Monoclinic Zr2Ti3O5 from first principles

Zr2Ti3O5 was built from TiO (C2/m) by replacing 40% of the Ti by Zr in an ordered pattern.

VASP relaxed the cell in r2SCAN, with PBE PAW potentials (O, Ti_sv, Zr_sv), a 520 eV cutoff, Gaussian smearing of 0.1 eV. A copy was also relaxed with PBEsol (Quantum ESPRESSO) and the machine-learned potential MACE-MPA-0.

Computing times, on virtual CPUs of a shared Intel Xeon server
Method | k-points | One run
r2SCAN (VASP) | 9×9×6 | not given
r2SCAN (GPAW) | 9×9×6 | 12 min on 8 CPUs
PBEsol (Quantum ESPRESSO) | 9×9×6 | not given
MACE-MPA-0 | n/a | under 1 s on 1 CPU
PBEsol+DMFT (w2dynamics) | 8×8×6 | not given
One run is the wall time to compute the 10-atom cell from scratch, at fixed geometry with those k-points, plus any analysis of its bands, orbitals and charges, which differs between methods. DMFT's k-points and times are for primitive cells, which can have fewer atoms, and one run covers its bands and all the iterations of its loop.

The density of states is a broadened average over interpolated bands, and can be 20% or more from the value at the Fermi level itself.

Property | r2SCAN | PBEsol | MACE-MPA-0
Formation energy (eV/atom) | −2.703 | −2.598 | −2.557
Volume per atom (Å³) | 11.97 | 11.57 | 12.20
Bulk modulus (GPa) | n/a | n/a | 167
Density of states within 0.4 eV of E_F (states/eV per atom) | 0.40 | 0.43 | n/a

It has no band gap in r2SCAN, and the states at the Fermi level are mainly Ti d and Zr d. Dynamical mean-field theory (PBEsol+DMFT in w2dynamics; U = 4.6 eV and J = 0.57 eV on Ti d; a static U of 8 eV on O p) describes the paramagnet at 600 K. Such results depend on U and J, and some true Mott insulators stay metals. The paramagnet is a Fermi liquid. It has a mass enhancement of 1.2 and no large unscreened d moment.

At 0 K, MACE-MPA-0 finds no imaginary vibration in a supercell of 80 atoms. Its r2SCAN energy of mixing from TiO and ZrO in the C2/m structure is +63 meV/atom.

Monoclinic, C2/m (No. 12), with a = 9.558 Å, b = 4.320 Å, c = 6.014 Å, β = 105.3°
O 2d (0, 1/2, 1/2), 4i (0.172, 0, 0.337), 4i (0.828, 0, 0.156)
Ti 2a (0, 0, 0), 4i (0.665, 0, 0.334)
Zr 4i (0.356, 0, 0.171)